Trigonal CdMgSeTe from first principles

This crystal was modelled from CdZnSeTe (R3m; itself made from Cd2SeTe by substitution) by replacing Zn by Mg.

Method
Structure relaxed by r2SCAN in our DFT code. Also run on that structure: G0W0@HSE06 (VASP). Relaxed separately: PBEsol (VASP).

Computing times, on virtual CPUs of a shared Intel Xeon server
Method | k-points | One run
r2SCAN (our DFT code) | 8×8×8 | 2.6 min on 2 CPUs
r2SCAN (VASP) | 8×8×8 | not given
PBEsol (VASP) | 8×8×8 | not given
r2SCAN+rVV10 (our DFT code) | 8×8×8 | 64 s on 2 CPUs
PBE0 (VASP) | 4×4×4 | not given
HSE06 (our DFT code) | 4×4×4 | 80 s on 6 CPUs
G0W0@HSE06 (VASP) | 3×3×3 | not given
evGW@r2SCAN (VASP) | 3×3×3 | not given
RPA@r2SCAN (VASP) | n/a | not given
One run is the wall time to compute the 4-atom cell from scratch, at fixed geometry with those k-points, plus any analysis of its bands, orbitals and charges, which differs between methods. Semilocal runs correct the energies, forces and stresses of PBE0 (VASP) and HSE06 (our DFT code) for a coarse k-mesh, and a single run's time leaves them out. The RPA's time for a cell covers about twenty starts of its program, on the primitive cell and several k-meshes, which count as one run.

The G0W0@HSE06 gap is rough, as its basis and k-mesh aren't fully converged. Spin-orbit coupling is left out of the properties listed below, though the crystal holds Te.

Structure
The crystal is trigonal (R3m). Its primitive cell in POSCAR format:
CdMgSeTe
1.0
2.2146 -3.8357 0
-4.4291 0 0
0 2.5572 -7.2525
Mg Se Cd Te
1 1 1 1
Direct
0.014 0.507 0.5209
0.7427 0.8713 0.614
0.9873 0.9937 0.981
0.756 0.378 0.134

Mg has 3 Se at 2.64 and 1 Te at 2.81 Å; Cd has 1 Se at 2.66 and 3 Te at 2.79 Å.

Properties
Property | Method and value
Band gap (eV) | r2SCAN gives 1.53, G0W0@HSE06 gives 2.30, PBEsol gives 0.95
Formation energy (eV/atom) | r2SCAN gives −0.955, PBEsol gives −0.742
Volume per atom (Å³) | r2SCAN gives 30.80, PBEsol gives 30.25
Bulk modulus (GPa) | PBEsol gives 43
Harmonic-mean electron mass (m_e) | r2SCAN gives 0.159, PBEsol gives 0.119
Harmonic-mean hole mass (m_e) | r2SCAN gives 0.32, PBEsol gives 0.25

In r2SCAN the gap is direct; the valence edge is mainly Te p. evGW@r2SCAN tends to overestimate gaps. The self-consistent evGW@r2SCAN in the program VASP gives a band gap of 2.45 eV.

Stability
At 0 K, r2SCAN finds no imaginary vibration at the zone centre. The RPA's numerical error is about 5 meV per atom in a crystal with a clear gap and 15 in one without, or at times three times that, so it doesn't resolve smaller differences. In RPA@r2SCAN (VASP), at the r2SCAN geometry, this crystal's formation energy from the elements is −0.962 eV/atom.